Relaxed structures from a DFT study of interstitial Cu in HfO2 (Pca21)

They can include metastable forms and reference structures, such as a clean host or a free molecule. Learned potentials proposed many of the starting structures, and made any amorphous part.

A periodic cell (CuHf32O64, charge +3), relaxed in HSE06:
97
Lattice="10.4923 0 0 5.2462 -10.0601 0 5.2462 0 -10.1175" pbc="T T T"
Hf 10.579 -8.894 -10.062
Hf 18.593 -6.133 -10.109
Hf 7.975 -1.292 -10.069
Hf 13.316 -1.206 -10.104
Cu 13.693 -8.61 -9.892
O 14.58 -9.773 -8.871
O 11.905 -5.172 -8.858
O 17.171 -5.197 -8.857
O 9.295 -4.809 -8.85
O 19.79 -9.889 -8.804
O 14.524 -4.883 -8.849
O 6.691 -0.162 -8.82
O 11.97 -0.152 -8.841
O 13.695 -7.366 -8.539
O 11.161 -7.904 -8.256
O 16.513 -7.856 -8.306
O 8.589 -7.196 -8.327
O 5.988 -2.839 -8.332
O 11.213 -2.821 -8.32
O 13.841 -2.197 -8.307
O 8.589 -2.144 -8.305
Hf 10.307 -6.205 -7.57
Hf 15.624 -6.19 -7.595
Hf 7.717 -3.857 -7.571
Hf 5.066 -1.206 -7.556
Hf 10.346 -1.18 -7.556
Hf 18.243 -8.873 -7.517
Hf 12.935 -3.838 -7.549
Hf 12.822 -8.914 -7.369
O 14.299 -9.921 -6.313
O 6.455 -5.241 -6.346
O 11.711 -5.233 -6.324
O 9.078 -4.853 -6.316
O 14.342 -4.865 -6.346
O 6.406 -0.198 -6.269
O 11.687 -0.181 -6.322
O 9.062 -9.895 -6.25
O 14.939 -7.273 -5.931
O 9.758 -7.224 -5.778
O 7.154 -2.879 -5.781
O 12.398 -2.874 -5.769
O 4.519 -2.198 -5.777
O 9.789 -2.193 -5.802
O 7.136 -7.893 -5.741
O 12.347 -7.888 -5.688
Hf 15.875 -8.891 -5.079
Hf 13.284 -6.181 -5.051
Hf 5.406 -3.878 -5.08
Hf 10.599 -8.892 -4.974
Hf 8.045 -6.208 -5.043
Hf 10.646 -3.877 -5.047
Hf 8.037 -1.218 -5.029
Hf 13.273 -1.216 -5.026
O 14.524 -9.876 -3.79
O 6.634 -5.219 -3.811
O 11.88 -5.244 -3.798
O 9.263 -4.852 -3.791
O 14.503 -4.836 -3.816
O 6.649 -0.21 -3.79
O 11.869 -0.21 -3.812
O 9.253 -9.887 -3.689
O 5.943 -7.875 -3.274
O 13.855 -7.205 -3.291
O 5.958 -2.857 -3.276
O 11.202 -2.863 -3.252
O 11.198 -7.919 -3.185
O 8.587 -7.211 -3.241
O 3.339 -2.174 -3.219
O 8.59 -2.166 -3.245
Hf 7.632 -8.895 -2.636
Hf 12.993 -8.909 -2.582
Hf 12.931 -3.881 -2.56
Hf 7.705 -3.848 -2.575
Hf 5.071 -6.183 -2.541
Hf 10.343 -6.213 -2.52
Hf 5.12 -1.232 -2.53
Hf 10.334 -1.173 -2.507
O 6.487 -5.186 -1.288
O 11.742 -5.232 -1.265
O 3.877 -4.792 -1.276
O 9.133 -4.761 -1.291
O 6.486 -0.191 -1.277
O 14.322 -9.865 -1.242
O 1.189 -0.118 -1.25
O 8.937 -9.714 -1.121
O 12.546 -7.85 -0.761
O 7.19 -7.782 -0.734
O 4.614 -7.166 -0.719
O 9.837 -7.165 -0.658
O 1.912 -2.886 -0.748
O 7.163 -2.854 -0.744
O 9.822 -2.152 -0.693
O 4.533 -2.087 -0.702
Hf 8.027 -5.955 -0.052
Hf 10.993 -8.812 -0.001
Hf 10.687 -3.862 0.001
Hf 5.418 -3.81 -0.002

A periodic cell (CuHf32O64, charge +2, net moment 1 μB), relaxed in HSE06:
97
Lattice="10.4923 0 0 5.2462 -10.0601 0 5.2462 0 -10.1175" pbc="T T T"
Hf 18.547 -6.229 -10.108
Hf 8.047 -1.181 -10.103
Hf 13.3 -1.205 -10.11
O 11.914 -5.189 -8.87
O 17.149 -5.244 -8.854
O 9.267 -4.795 -8.877
O 14.523 -4.821 -8.864
O 11.875 -0.224 -8.865
O 14.538 -9.873 -8.84
O 19.866 -9.812 -8.795
O 6.685 -0.146 -8.839
O 11.252 -7.774 -8.369
O 16.363 -7.877 -8.344
O 8.564 -7.197 -8.25
O 13.81 -7.184 -8.31
O 5.971 -2.894 -8.329
O 11.205 -2.877 -8.31
O 8.56 -2.168 -8.292
O 13.841 -2.142 -8.304
Hf 13.02 -8.891 -7.557
Hf 17.926 -8.874 -7.586
Hf 15.551 -6.162 -7.584
Hf 10.369 -5.999 -7.627
Hf 7.7 -3.873 -7.589
Hf 12.968 -3.834 -7.585
Hf 5.124 -1.282 -7.552
Hf 10.303 -1.214 -7.581
Cu 9.948 -8.612 -7.37
O 9.016 -9.869 -6.34
O 14.315 -9.894 -6.296
O 6.478 -5.222 -6.327
O 11.733 -5.193 -6.323
O 9.113 -4.864 -6.329
O 14.346 -4.833 -6.324
O 6.432 -0.173 -6.291
O 11.643 -0.174 -6.316
O 9.88 -7.304 -5.902
O 7.127 -7.884 -5.781
O 15.043 -7.207 -5.794
O 7.16 -2.859 -5.8
O 12.42 -2.84 -5.788
O 4.553 -2.185 -5.777
O 9.789 -2.193 -5.772
O 12.453 -7.905 -5.745
Hf 8.05 -6.223 -5.077
Hf 15.881 -8.885 -5.004
Hf 13.321 -6.214 -5.045
Hf 5.436 -3.878 -5.045
Hf 10.694 -3.846 -5.029
Hf 8.058 -1.206 -5.039
Hf 13.295 -1.188 -5.036
Hf 10.774 -8.898 -4.865
O 9.326 -9.918 -3.778
O 14.555 -9.903 -3.754
O 6.693 -5.253 -3.813
O 11.924 -5.237 -3.793
O 9.296 -4.868 -3.814
O 14.555 -4.863 -3.79
O 11.935 -0.196 -3.798
O 6.719 -0.199 -3.748
O 8.66 -7.261 -3.347
O 13.867 -7.228 -3.253
O 5.984 -2.885 -3.251
O 3.356 -2.198 -3.258
O 8.613 -2.203 -3.253
O 5.987 -7.909 -3.221
O 11.271 -7.893 -3.17
O 11.232 -2.883 -3.241
Hf 7.743 -8.902 -2.548
Hf 13.019 -8.899 -2.465
Hf 5.103 -6.216 -2.518
Hf 10.344 -6.189 -2.522
Hf 7.729 -3.882 -2.544
Hf 12.985 -3.881 -2.518
Hf 5.104 -1.218 -2.502
Hf 10.353 -1.214 -2.517
O 9.106 -9.884 -1.262
O 11.747 -5.251 -1.266
O 6.5 -5.227 -1.273
O 3.874 -4.86 -1.263
O 9.12 -4.85 -1.28
O 1.262 -0.222 -1.28
O 6.493 -0.211 -1.259
O 14.382 -9.893 -1.218
O 7.195 -7.894 -0.751
O 12.435 -7.928 -0.665
O 4.552 -7.221 -0.721
O 9.787 -7.211 -0.749
O 1.94 -2.878 -0.717
O 7.186 -2.857 -0.735
O 4.552 -2.171 -0.711
O 9.806 -2.183 -0.707
Hf 5.486 -8.91 -0.087
Hf 10.641 -8.916 -0.044
Hf 8.064 -6.208 -0.005
Hf 5.443 -3.85 -0.033
Hf 10.694 -3.885 -0.023

A periodic cell (CuHf32O64, charge +1), relaxed in HSE06:
97
Lattice="10.4923 0 0 5.2462 -10.0601 0 5.2462 0 -10.1175" pbc="T T T"
Hf 13.301 -6.225 -10.108
Hf 18.553 -6.226 -10.104
Hf 8.04 -1.181 -10.109
O 14.522 -9.872 -8.851
O 19.78 -9.894 -8.887
O 11.924 -5.183 -8.859
O 9.28 -4.815 -8.869
O 14.538 -4.841 -8.856
O 11.86 -0.236 -8.865
O 17.162 -5.241 -8.849
O 6.659 -0.161 -8.841
O 11.318 -7.754 -8.426
O 16.411 -7.895 -8.333
O 8.595 -7.208 -8.252
O 13.846 -7.199 -8.303
O 5.965 -2.882 -8.318
O 11.197 -2.883 -8.294
O 8.564 -2.167 -8.298
O 13.836 -2.175 -8.317
Hf 12.995 -8.891 -7.575
Hf 18.015 -8.914 -7.594
Hf 15.574 -6.187 -7.585
Hf 10.372 -6.031 -7.606
Hf 7.699 -3.864 -7.586
Hf 12.977 -3.842 -7.583
Hf 5.093 -1.233 -7.571
Hf 10.308 -1.204 -7.586
Cu 10.004 -8.544 -7.346
O 9.04 -9.918 -6.354
O 14.329 -9.882 -6.316
O 6.486 -5.23 -6.323
O 11.74 -5.2 -6.317
O 9.116 -4.834 -6.335
O 14.352 -4.846 -6.323
O 6.471 -0.215 -6.283
O 11.669 -0.189 -6.323
O 7.158 -7.902 -5.787
O 12.445 -7.902 -5.762
O 15.051 -7.205 -5.783
O 7.175 -2.877 -5.781
O 12.424 -2.855 -5.779
O 4.555 -2.198 -5.782
O 9.797 -2.179 -5.767
O 9.853 -7.187 -5.735
Hf 8.067 -6.225 -5.067
Hf 8.056 -1.195 -5.051
Hf 15.9 -8.891 -5.03
Hf 13.318 -6.209 -5.046
Hf 5.441 -3.878 -5.048
Hf 10.686 -3.849 -5.034
Hf 13.302 -1.196 -5.041
Hf 10.755 -8.888 -4.914
O 9.317 -9.902 -3.789
O 14.549 -9.895 -3.785
O 6.683 -5.243 -3.796
O 11.922 -5.233 -3.791
O 14.549 -4.857 -3.79
O 9.29 -4.848 -3.8
O 6.706 -0.189 -3.757
O 11.929 -0.201 -3.801
O 8.614 -7.226 -3.276
O 13.855 -7.218 -3.253
O 5.973 -7.911 -3.238
O 11.251 -7.895 -3.184
O 5.977 -2.876 -3.249
O 11.227 -2.88 -3.243
O 3.354 -2.19 -3.247
O 8.6 -2.192 -3.248
Hf 7.729 -8.897 -2.544
Hf 13.002 -8.892 -2.486
Hf 5.105 -6.216 -2.522
Hf 10.333 -6.193 -2.524
Hf 7.722 -3.877 -2.53
Hf 12.975 -3.879 -2.517
Hf 5.1 -1.203 -2.509
Hf 10.345 -1.202 -2.533
O 9.101 -9.885 -1.267
O 14.375 -9.892 -1.268
O 6.485 -5.234 -1.26
O 11.735 -5.245 -1.26
O 3.865 -4.861 -1.261
O 9.104 -4.86 -1.267
O 1.247 -0.219 -1.276
O 6.489 -0.204 -1.261
O 7.189 -7.904 -0.758
O 12.438 -7.925 -0.673
O 4.546 -7.224 -0.729
O 9.793 -7.21 -0.733
O 1.937 -2.879 -0.714
O 7.179 -2.868 -0.727
O 4.55 -2.169 -0.711
O 9.801 -2.19 -0.727
Hf 5.461 -8.912 -0.062
Hf 10.648 -8.91 -0.03
Hf 10.682 -3.878 -0.008
Hf 5.444 -3.848 -0.018
Hf 8.061 -1.185 -0.001

A periodic cell (CuHf32O64, net moment 1 μB), relaxed in HSE06:
97
Lattice="10.4923 0 0 5.2462 -10.0601 0 5.2462 0 -10.1175" pbc="T T T"
Hf 13.259 -6.264 -10.061
Hf 18.548 -6.224 -10.107
Hf 15.917 -3.878 -10.108
Hf 8.045 -1.173 -10.113
O 14.513 -9.881 -8.863
O 19.767 -9.85 -8.886
O 9.286 -4.815 -8.866
O 6.641 -0.156 -8.865
O 11.872 -0.221 -8.86
O 17.168 -5.238 -8.843
O 11.949 -5.113 -8.844
O 14.546 -4.849 -8.837
O 11.377 -7.6 -8.642
O 16.434 -7.895 -8.32
O 8.619 -7.21 -8.251
O 13.854 -7.216 -8.271
O 5.964 -2.87 -8.299
O 11.201 -2.852 -8.284
O 8.561 -2.168 -8.295
O 13.845 -2.152 -8.318
Hf 18.058 -8.916 -7.577
Hf 15.574 -6.199 -7.573
Hf 10.378 -6.024 -7.599
Hf 7.692 -3.855 -7.575
Hf 12.995 -3.818 -7.57
Hf 5.105 -1.182 -7.556
Hf 10.3 -1.177 -7.587
Hf 12.903 -8.892 -7.527
Cu 10.134 -8.544 -7.491
O 9.027 -9.943 -6.321
O 14.342 -9.868 -6.321
O 6.493 -5.247 -6.32
O 11.752 -5.21 -6.309
O 9.129 -4.813 -6.332
O 14.359 -4.843 -6.314
O 11.68 -0.197 -6.327
O 6.559 -0.377 -6.234
O 7.164 -7.911 -5.775
O 9.835 -7.164 -5.757
O 15.063 -7.191 -5.76
O 12.423 -2.871 -5.763
O 4.554 -2.213 -5.774
O 9.813 -2.176 -5.761
O 12.471 -7.917 -5.727
O 7.209 -2.935 -5.735
Hf 8.077 -6.224 -5.072
Hf 10.739 -8.931 -5.027
Hf 15.892 -8.899 -5.045
Hf 13.318 -6.203 -5.037
Hf 5.451 -3.881 -5.042
Hf 10.684 -3.86 -5.029
Hf 8.074 -1.21 -5.036
Hf 13.295 -1.212 -5.03
O 9.306 -9.907 -3.802
O 14.536 -9.898 -3.788
O 6.679 -5.256 -3.781
O 11.92 -5.231 -3.781
O 9.291 -4.853 -3.785
O 14.544 -4.855 -3.782
O 6.689 -0.201 -3.751
O 11.907 -0.215 -3.812
O 8.606 -7.228 -3.286
O 13.844 -7.213 -3.252
O 5.956 -7.923 -3.247
O 11.228 -7.892 -3.219
O 5.967 -2.884 -3.232
O 11.222 -2.879 -3.237
O 3.347 -2.191 -3.229
O 8.598 -2.207 -3.218
Hf 7.733 -8.912 -2.582
Hf 12.963 -8.884 -2.508
Hf 5.099 -6.219 -2.526
Hf 10.322 -6.219 -2.512
Hf 7.714 -3.894 -2.511
Hf 12.965 -3.878 -2.504
Hf 5.102 -1.189 -2.521
Hf 10.331 -1.203 -2.531
O 9.1 -9.88 -1.279
O 14.361 -9.89 -1.28
O 11.716 -5.241 -1.252
O 3.849 -4.858 -1.254
O 1.253 -0.228 -1.292
O 6.479 -0.198 -1.254
O 6.455 -5.234 -1.239
O 9.072 -4.876 -1.239
O 7.195 -7.904 -0.837
O 4.517 -7.233 -0.764
O 12.418 -7.909 -0.69
O 9.782 -7.214 -0.707
O 1.934 -2.881 -0.7
O 7.176 -2.855 -0.721
O 4.55 -2.161 -0.707
O 9.803 -2.186 -0.714
Hf 5.472 -8.895 -0.109
Hf 10.643 -8.911 -0.012
Hf 5.446 -3.83 -0.003
Hf 8.06 -1.174 -0.004

A periodic cell (CuHf32O64, charge -1), relaxed in HSE06:
97
Lattice="10.4923 0 0 5.2462 -10.0601 0 5.2462 0 -10.1175" pbc="T T T"
Hf 18.562 -6.23 -10.098
Hf 15.896 -3.889 -10.095
Hf 10.683 -3.833 -10.079
Hf 13.183 -6.339 -9.983
O 14.523 -9.892 -8.887
O 19.786 -9.855 -8.913
O 11.508 -7.467 -8.892
O 11.894 -0.215 -8.861
O 6.646 -0.15 -8.901
O 17.183 -5.245 -8.832
O 11.971 -5.063 -8.806
O 9.307 -4.866 -8.843
O 14.557 -4.868 -8.815
O 16.457 -7.898 -8.304
O 5.964 -2.871 -8.288
O 11.205 -2.827 -8.269
O 8.567 -2.182 -8.312
O 13.856 -2.156 -8.337
O 8.657 -7.245 -8.239
O 13.87 -7.223 -8.195
Cu 10.201 -8.54 -7.7
Hf 18.094 -8.932 -7.554
Hf 15.589 -6.204 -7.561
Hf 7.704 -3.86 -7.576
Hf 13.014 -3.808 -7.56
Hf 5.106 -1.161 -7.557
Hf 10.29 -1.162 -7.59
Hf 12.83 -8.872 -7.509
Hf 10.406 -6.104 -7.523
O 8.98 -10.012 -6.317
O 14.317 -9.863 -6.338
O 6.505 -5.248 -6.307
O 11.78 -5.226 -6.284
O 9.144 -4.794 -6.327
O 14.372 -4.837 -6.298
O 11.658 -0.189 -6.336
O 6.565 -0.403 -6.25
O 7.192 -7.918 -5.757
O 12.411 -2.883 -5.76
O 4.551 -2.231 -5.777
O 12.503 -7.929 -5.661
O 15.084 -7.171 -5.733
O 7.217 -2.943 -5.732
O 9.812 -2.168 -5.749
O 9.843 -7.05 -5.605
Hf 10.7 -8.885 -5.138
Hf 15.88 -8.898 -5.059
Hf 8.069 -6.201 -5.041
Hf 13.326 -6.191 -5.019
Hf 5.456 -3.876 -5.035
Hf 10.674 -3.874 -5.024
Hf 8.062 -1.205 -5.037
Hf 13.28 -1.236 -5.021
O 9.3 -9.897 -3.84
O 14.519 -9.893 -3.806
O 11.913 -5.226 -3.763
O 9.276 -4.827 -3.756
O 14.542 -4.845 -3.767
O 6.665 -0.189 -3.778
O 11.882 -0.228 -3.838
O 6.668 -5.248 -3.75
O 5.939 -7.932 -3.264
O 8.577 -7.207 -3.254
O 11.198 -7.893 -3.198
O 13.834 -7.199 -3.24
O 5.965 -2.874 -3.234
O 11.219 -2.876 -3.239
O 3.341 -2.186 -3.215
O 8.578 -2.202 -3.207
Hf 7.743 -8.931 -2.637
Hf 12.931 -8.873 -2.534
Hf 5.096 -6.223 -2.52
Hf 10.292 -6.229 -2.486
Hf 7.708 -3.896 -2.471
Hf 12.953 -3.879 -2.487
Hf 5.106 -1.168 -2.545
Hf 10.312 -1.206 -2.549
O 9.108 -9.88 -1.306
O 14.359 -9.892 -1.307
O 1.27 -0.255 -1.331
O 6.482 -0.2 -1.262
O 6.422 -5.236 -1.203
O 11.701 -5.244 -1.237
O 3.831 -4.865 -1.239
O 9.047 -4.883 -1.21
O 7.213 -7.924 -0.939
O 4.495 -7.256 -0.797
O 12.415 -7.907 -0.69
O 9.764 -7.216 -0.658
O 1.929 -2.89 -0.687
O 7.168 -2.849 -0.705
O 4.555 -2.167 -0.717
O 9.803 -2.193 -0.726
Hf 5.512 -8.893 -0.183
Hf 10.653 -8.908 -0.007
Hf 2.814 -1.176 -0.014
Hf 8.065 -1.168 -0.017

A periodic cell (CuHf32O64, charge -2, net moment 1 μB), relaxed in HSE06:
97
Lattice="10.4923 0 0 5.2462 -10.0601 0 5.2462 0 -10.1175" pbc="T T T"
Hf 15.953 -8.892 -10.091
Hf 18.524 -6.209 -10.102
Hf 13.263 -6.144 -10.057
Hf 10.617 -3.824 -10.103
Hf 8.015 -1.147 -10.069
Hf 10.758 -8.915 -10.04
O 19.762 -9.876 -8.862
O 11.936 -0.191 -8.866
O 14.631 -10.032 -8.836
O 11.83 -5.251 -8.825
O 17.117 -5.257 -8.845
O 9.244 -4.842 -8.837
O 14.494 -4.8 -8.843
O 6.528 -0.439 -8.763
O 16.399 -7.918 -8.275
O 8.527 -7.178 -8.266
O 5.9 -2.96 -8.251
O 11.205 -2.896 -8.297
O 8.572 -2.238 -8.284
O 13.792 -2.182 -8.28
O 11.103 -7.957 -8.185
O 13.754 -7.019 -8.043
Hf 12.919 -8.884 -7.655
Hf 18.212 -8.906 -7.6
Hf 10.299 -6.202 -7.569
Hf 15.55 -6.195 -7.558
Hf 7.668 -3.883 -7.57
Hf 12.942 -3.904 -7.575
Hf 5.048 -1.219 -7.564
Hf 10.343 -1.246 -7.555
O 14.322 -9.897 -6.362
O 11.734 -0.231 -6.367
O 9.088 -9.894 -6.334
O 6.465 -5.248 -6.278
O 11.708 -5.235 -6.301
O 9.084 -4.85 -6.309
O 14.349 -4.81 -6.272
O 6.458 -0.195 -6.299
O 7.186 -7.931 -5.803
O 9.793 -7.202 -5.777
O 15.06 -7.197 -5.753
O 7.166 -2.88 -5.757
O 12.402 -2.878 -5.784
O 12.425 -7.902 -5.709
O 4.554 -2.199 -5.726
O 9.789 -2.185 -5.738
Hf 15.881 -8.934 -5.16
Hf 10.686 -8.878 -5.06
Hf 8.042 -6.228 -5.056
Hf 8.019 -1.171 -5.071
Hf 13.304 -1.212 -5.076
Hf 13.336 -6.231 -5.018
Hf 5.423 -3.896 -4.995
Hf 10.671 -3.883 -5.027
O 11.863 -0.25 -3.866
O 9.267 -9.901 -3.83
O 14.511 -9.882 -3.832
O 11.935 -5.228 -3.783
O 9.29 -4.856 -3.786
O 6.647 -0.202 -3.787
O 6.712 -5.241 -3.741
O 14.583 -4.891 -3.735
O 16.412 -7.928 -3.466
O 8.639 -7.263 -3.342
O 3.322 -2.192 -3.257
O 11.214 -7.905 -3.23
O 13.856 -7.216 -3.178
O 11.197 -2.889 -3.229
O 5.954 -2.848 -3.231
O 8.56 -2.168 -3.244
Hf 7.625 -8.894 -2.696
Hf 12.957 -8.905 -2.526
Hf 10.322 -6.22 -2.515
Hf 12.975 -3.885 -2.5
Hf 7.698 -3.844 -2.49
Hf 5.064 -1.166 -2.529
Hf 10.309 -1.184 -2.546
Hf 5.2 -6.346 -2.392
O 14.337 -9.894 -1.295
O 9.097 -9.796 -1.311
O 6.889 -7.495 -1.3
O 11.727 -5.23 -1.266
O 9.104 -4.819 -1.269
O 1.214 -0.191 -1.336
O 6.467 -0.205 -1.268
O 6.414 -5.072 -1.238
O 3.835 -4.867 -1.23
O 12.424 -7.909 -0.706
O 9.849 -7.13 -0.71
O 1.906 -2.869 -0.707
O 7.157 -2.824 -0.689
O 4.513 -2.154 -0.746
O 9.798 -2.173 -0.714
O 4.519 -7.223 -0.603
Cu 8.07 -8.592 -0.048
Hf 10.672 -3.864 -0.002
Hf 8.058 -1.159 -0.002

A periodic cell (CuHf32O64, charge -3), relaxed in HSE06:
97
Lattice="10.4923 0 0 5.2462 -10.0601 0 5.2462 0 -10.1175" pbc="T T T"
Hf 10.643 -8.881 -10.093
Hf 15.857 -8.857 -10.075
Hf 13.294 -6.203 -10.096
Hf 10.895 -3.833 -10.04
Hf 16.359 -3.743 -9.956
Hf 8.027 -1.358 -9.978
Hf 13.218 -1.155 -10.032
O 9.37 -4.871 -8.91
O 14.665 -4.948 -8.905
O 14.503 -9.869 -8.81
O 19.724 -9.825 -8.831
O 11.854 -5.418 -8.795
O 17.171 -5.368 -8.808
O 6.604 -0.275 -8.818
O 11.855 -0.211 -8.805
O 11.207 -7.986 -8.261
O 16.458 -7.954 -8.259
O 13.855 -7.261 -8.294
O 8.608 -7.22 -8.293
O 11.157 -2.892 -8.186
O 8.583 -2.053 -8.086
O 13.77 -2 -8.083
O 5.844 -2.946 -8.003
Hf 12.979 -3.855 -7.666
Hf 7.75 -3.846 -7.667
Hf 12.952 -8.939 -7.565
Hf 18.211 -8.895 -7.555
Hf 10.346 -6.245 -7.59
Hf 15.619 -6.239 -7.586
Hf 5.059 -1.137 -7.518
Hf 10.343 -1.136 -7.511
O 6.546 -5.265 -6.356
O 9.161 -4.874 -6.393
O 14.382 -4.865 -6.399
O 14.372 -9.852 -6.256
O 9.129 -9.836 -6.262
O 11.784 -5.249 -6.346
O 6.503 -0.216 -6.252
O 11.752 -0.191 -6.256
O 7.204 -7.907 -5.761
O 12.453 -7.917 -5.765
O 12.48 -2.886 -5.763
O 9.847 -7.228 -5.744
O 15.088 -7.215 -5.737
O 7.269 -2.91 -5.709
O 9.853 -2.154 -5.737
O 4.588 -2.136 -5.724
Hf 5.455 -3.87 -5.191
Hf 8.1 -6.221 -5.099
Hf 13.327 -6.217 -5.103
Hf 10.71 -3.878 -5.143
Hf 10.708 -8.917 -4.969
Hf 15.953 -8.904 -4.971
Hf 8.108 -1.204 -4.995
Hf 13.354 -1.203 -5.007
O 6.649 -5.286 -3.857
O 9.297 -4.862 -3.884
O 14.544 -4.861 -3.889
O 11.913 -5.269 -3.821
O 9.383 -9.925 -3.719
O 14.646 -9.941 -3.716
O 6.768 -0.199 -3.712
O 12.002 -0.213 -3.725
O 5.917 -2.907 -3.442
O 11.2 -2.899 -3.401
O 8.617 -7.242 -3.278
O 13.85 -7.23 -3.275
O 5.996 -7.894 -3.215
O 11.237 -7.881 -3.214
O 3.407 -2.213 -3.246
O 8.662 -2.227 -3.234
Hf 7.628 -3.868 -2.693
Hf 5.074 -6.193 -2.568
Hf 12.954 -3.874 -2.626
Hf 7.76 -8.925 -2.455
Hf 10.318 -6.185 -2.542
Hf 12.978 -8.878 -2.45
Hf 5.176 -1.323 -2.364
Hf 10.435 -1.298 -2.416
O 8.952 -4.954 -1.443
O 3.806 -4.866 -1.376
O 6.435 -5.182 -1.309
O 11.739 -5.153 -1.259
O 6.803 -2.422 -1.264
O 9.053 -9.968 -1.201
O 14.289 -9.94 -1.216
O 12.172 -2.526 -1.182
O 1.14 -0.07 -1.24
O 6.394 -0.03 -1.207
O 4.552 -7.217 -0.755
O 9.787 -7.214 -0.756
O 7.174 -7.873 -0.682
O 12.423 -7.832 -0.674
O 4.453 -2.279 -0.595
O 9.763 -2.203 -0.543
Cu 8.408 -3.596 -0.086
Hf 13.345 -6.14 -0.015

A periodic cell (CuHf32O64, charge +3), relaxed in DD-RSH-CAM:
97
Lattice="10.4923 0 0 5.2462 -10.0601 0 5.2462 0 -10.1175" pbc="T T T"
Hf 10.577 -8.891 -10.055
Hf 16.245 -8.805 -10.11
Hf 18.593 -6.136 -10.099
Hf 15.928 -3.861 -10.112
Hf 10.665 -3.81 -10.108
Hf 7.971 -1.303 -10.066
Hf 13.313 -1.211 -10.097
Cu 13.696 -8.633 -9.894
O 14.603 -9.772 -8.88
O 11.916 -5.158 -8.852
O 17.181 -5.179 -8.852
O 19.803 -9.904 -8.802
O 14.537 -4.907 -8.846
O 9.302 -4.819 -8.845
O 6.713 -0.134 -8.828
O 11.985 -0.135 -8.839
O 13.694 -7.393 -8.564
O 6.004 -2.819 -8.352
O 11.161 -7.894 -8.259
O 16.528 -7.836 -8.313
O 8.6 -7.204 -8.335
O 11.224 -2.806 -8.33
O 8.602 -2.15 -8.316
O 13.855 -2.21 -8.319
Hf 10.308 -6.209 -7.56
Hf 15.633 -6.188 -7.578
Hf 7.721 -3.85 -7.564
Hf 10.346 -1.177 -7.55
Hf 18.244 -8.865 -7.507
Hf 12.936 -3.834 -7.54
Hf 5.068 -1.21 -7.547
Hf 12.828 -8.897 -7.359
O 14.288 -9.931 -6.314
O 6.448 -5.223 -6.341
O 11.7 -5.217 -6.318
O 9.066 -4.864 -6.311
O 14.333 -4.87 -6.339
O 6.395 -0.179 -6.275
O 11.674 -0.165 -6.322
O 9.052 -9.903 -6.246
O 14.925 -7.282 -5.944
O 7.12 -7.877 -5.752
O 9.74 -7.233 -5.787
O 7.139 -2.864 -5.795
O 12.387 -2.862 -5.779
O 4.508 -2.207 -5.788
O 9.776 -2.202 -5.813
O 12.331 -7.874 -5.695
Hf 15.87 -8.885 -5.072
Hf 5.403 -3.872 -5.069
Hf 10.595 -8.887 -4.966
Hf 8.04 -6.21 -5.029
Hf 13.28 -6.181 -5.044
Hf 10.642 -3.87 -5.038
Hf 8.033 -1.218 -5.026
Hf 13.268 -1.217 -5.019
O 14.526 -9.884 -3.788
O 6.641 -5.205 -3.804
O 11.889 -5.231 -3.794
O 9.273 -4.863 -3.786
O 14.509 -4.847 -3.812
O 6.654 -0.2 -3.791
O 11.874 -0.198 -3.813
O 9.26 -9.897 -3.685
O 5.955 -7.867 -3.279
O 8.598 -7.223 -3.25
O 13.867 -7.214 -3.302
O 11.214 -2.852 -3.264
O 5.972 -2.848 -3.284
O 8.599 -2.179 -3.261
O 11.21 -7.91 -3.196
O 3.353 -2.187 -3.235
Hf 7.637 -8.895 -2.627
Hf 12.996 -8.907 -2.577
Hf 12.935 -3.876 -2.551
Hf 7.711 -3.849 -2.562
Hf 5.074 -6.187 -2.534
Hf 10.346 -6.22 -2.512
Hf 5.123 -1.236 -2.523
Hf 10.332 -1.175 -2.503
O 6.483 -5.184 -1.28
O 11.734 -5.221 -1.261
O 3.871 -4.805 -1.272
O 9.125 -4.782 -1.284
O 6.476 -0.179 -1.278
O 1.167 -0.112 -1.255
O 14.311 -9.877 -1.238
O 8.908 -9.735 -1.116
O 12.542 -7.84 -0.769
O 1.897 -2.88 -0.76
O 7.152 -2.847 -0.754
O 7.208 -7.799 -0.725
O 4.609 -7.173 -0.727
O 9.836 -7.184 -0.672
O 9.804 -2.167 -0.71
O 4.522 -2.103 -0.715
Hf 8.021 -5.969 -0.04
